Relaxed structures: Ti2N

Films of Ti2N with (001) faces were cut to different thicknesses. Each has the bulk's composition, and bare surfaces. The in-plane lattice was held at the bulk's, and all atoms relaxed.

Ti2N (P42/mnm), relaxed in RPBE (SIESTA):
{"group": "P4_2/mnm", "cell": {"a": 4.993, "c": 3.061}, "sites": [["N", "2a", 0, 0, 0], ["Ti", "4f", 0.2034, 0.7966, 0.5]]}

The (001) surface of Ti2N (P42/mnm), 4.6 Å film, relaxed in PBE (VASP):
9
Lattice="4.9545 0 0 0 4.9545 0 0 0 16.0342" pbc="T T F"
N 0 0 6.464
Ti 1.344 1.344 6.655
Ti 3.61 3.61 6.655
Ti 3.946 1.008 8.017
N 2.477 2.477 8.017
Ti 1.008 3.946 8.017
Ti 1.344 1.344 9.379
Ti 3.61 3.61 9.379
N 0 0 9.57

The (001) surface of Ti2N (P42/mnm), 4.6 Å film, relaxed in RPBE (SIESTA):
9
Lattice="4.9938 0 0 0 4.9938 0 0 0 16.0342" pbc="T T F"
N 0 0 6.439
Ti 1.354 1.354 6.643
Ti 3.64 3.64 6.643
Ti 3.976 1.018 8.017
N 2.497 2.497 8.017
Ti 1.018 3.976 8.017
Ti 1.354 1.354 9.391
Ti 3.64 3.64 9.391
N 0 0 9.595

The (001) surface of Ti2N (P42/mnm), 6.1 Å film, relaxed in PBE (VASP):
12
Lattice="4.9545 0 0 0 4.9545 0 0 0 17.5513" pbc="T T F"
N 0 0 6.513
Ti 1.337 1.337 6.62
Ti 3.617 3.617 6.62
N 2.477 2.477 7.882
Ti 3.944 1.011 8.071
Ti 1.011 3.944 8.071
Ti 1.466 1.466 9.481
Ti 3.488 3.488 9.481
N 0 0 9.669
Ti 3.814 1.14 10.931
Ti 1.14 3.814 10.931
N 2.477 2.477 11.038

The (001) surface of Ti2N (P42/mnm), 6.1 Å film, relaxed in RPBE (SIESTA):
12
Lattice="4.9938 0 0 0 4.9938 0 0 0 17.5513" pbc="T T F"
N 0 0 6.471
Ti 1.346 1.346 6.608
Ti 3.648 3.648 6.608
N 2.497 2.497 7.875
Ti 3.975 1.019 8.061
Ti 1.019 3.975 8.061
Ti 1.478 1.478 9.49
Ti 3.516 3.516 9.49
N 0 0 9.676
Ti 3.843 1.151 10.943
Ti 1.151 3.843 10.943
N 2.497 2.497 11.08

The (001) surface of Ti2N (P42/mnm), 7.6 Å film, relaxed in PBE (VASP):
15
Lattice="4.9545 0 0 0 4.9545 0 0 0 19.0683" pbc="T T F"
N 0 0 6.512
Ti 1.354 1.354 6.624
Ti 3.601 3.601 6.624
N 2.477 2.477 7.934
Ti 3.941 1.013 8.031
Ti 1.013 3.941 8.031
N 0 0 9.534
Ti 1.463 1.463 9.534
Ti 3.491 3.491 9.534
Ti 3.941 1.013 11.038
Ti 1.013 3.941 11.038
N 2.477 2.477 11.134
Ti 1.354 1.354 12.445
Ti 3.601 3.601 12.445
N 0 0 12.557

The (001) surface of Ti2N (P42/mnm), 7.6 Å film, relaxed in RPBE (SIESTA):
15
Lattice="4.9938 0 0 0 4.9938 0 0 0 19.0683" pbc="T T F"
N 0 0 6.471
Ti 1.361 1.361 6.601
Ti 3.633 3.633 6.601
N 2.497 2.497 7.915
Ti 3.972 1.022 8.021
Ti 1.022 3.972 8.021
N 0 0 9.534
Ti 1.475 1.475 9.534
Ti 3.519 3.519 9.534
Ti 3.972 1.022 11.048
Ti 1.022 3.972 11.048
N 2.497 2.497 11.154
Ti 1.361 1.361 12.467
Ti 3.633 3.633 12.467
N 0 0 12.597
